Relaxed structures: TaMoS4

In TaMoS4, one S atom in 16 (next to 3 Ta) was replaced by As, Br or I. All runs used one cell of 24 atoms, in which the atoms and the lattice relaxed.

Br substituting for S (next to 3 Ta) in TaMoS4 (P-6m2), 1 in 16, relaxed in PBE+D3(BJ):
{"group": "P3m1", "cell": {"a": 6.464, "c": 12.159}, "sites": [["Br", "1a", 0, 0, 0.3572], ["Mo", "1a", 0, 0, 0.9981], ["Mo", "3d", 0.0003, 0.5001, 0.9977], ["S", "1a", 0, 0, 0.6258], ["S", "1b", "1/3", "2/3", 0.1246], ["S", "1b", "1/3", "2/3", 0.8712], ["S", "3d", 0.0014, 0.5007, 0.6366], ["S", "3d", 0.0022, 0.5011, 0.3718], ["S", "3d", 0.3328, 0.1664, 0.8713], ["S", "3d", 0.3345, 0.1673, 0.1241], ["Ta", "1b", "1/3", "2/3", 0.5047], ["Ta", "3d", 0.3501, 0.175, 0.5046]]}

I substituting for S (next to 3 Ta) in TaMoS4 (P-6m2), 1 in 16, relaxed in PBE+D3(BJ):
{"group": "P3m1", "cell": {"a": 6.489, "c": 12.328}, "sites": [["I", "1a", 0, 0, 0.3467], ["Mo", "1a", 0, 0, 0.9952], ["Mo", "3d", 0.0005, 0.5003, 0.9944], ["S", "1a", 0, 0, 0.6273], ["S", "1b", "1/3", "2/3", 0.1197], ["S", "1b", "1/3", "2/3", 0.8699], ["S", "3d", 0.0023, 0.5011, 0.6392], ["S", "3d", 0.0023, 0.5012, 0.3789], ["S", "3d", 0.3324, 0.1662, 0.8701], ["S", "3d", 0.3357, 0.1678, 0.1188], ["Ta", "1b", "1/3", "2/3", 0.5096], ["Ta", "3d", 0.3508, 0.1754, 0.5093]]}
